Mn7Co (Im-3m)

This crystal was derived from Fe7Co (Im-3m) by replacing Fe by Mn.

Method
PBE: plane-wave DFT (GPAW), gave the structure
PET-OMat-S: machine-learned potential, relaxed for itself
LDA: plane-wave DFT (VASP), relaxed for itself

Computing times, on virtual CPUs of a shared server
Method | k-points | One run
PBE (GPAW) | 10×10×10 | 4.9 min on 8 CPUs
LDA (VASP) | 10×10×10 | not given
PET-OMat-S | n/a | under 1 s on 1 CPU
One run is the wall time to compute the 8-atom cell from scratch, at fixed geometry with those k-points, plus any analysis of its bands, orbitals and charges, which differs between methods.

A machine-learned potential finds that this structure, once disturbed, distorts and gains at least 86 meV per atom. The density of states is a broadened average over interpolated bands, and can be 20% or more from the value at the Fermi level itself. The formation energy's elemental references include antiferromagnetic fcc Mn. Bulk Mn7Co was computed with parallel spins. At its relaxed geometry under PBE, one antiparallel start ends about 45 meV per magnetic atom higher, and no other order was tried.

Structure
The crystal is cubic (Im-3m). Its primitive cell in POSCAR format:
Mn7Co
1.0
0 2.8511 -4.0321
0 2.8511 4.0321
4.0321 -2.8511 0
Mn Co
7 1
Direct
0 0.5 0.5
0.5 0.5 0
0.5 0 0.5
0 0 0.5
0 0.5 0
0.5 0 0
0.5 0.5 0.5
0 0 0

Properties
Property | Method and value
Formation energy (eV/atom) | PET-OMat-S gives 0.053
Volume per atom (Å³) | PET-OMat-S gives 11.45
Bulk modulus (GPa) | PET-OMat-S gives 129
Density of states at E_F (states/eV per atom) | LDA gives 1.94

Stability
At 0 K, PET-OMat-S finds it unstable, with imaginary vibration in a supercell of 64 atoms (down to 39i cm⁻¹). In PBE it is unstable against its elements.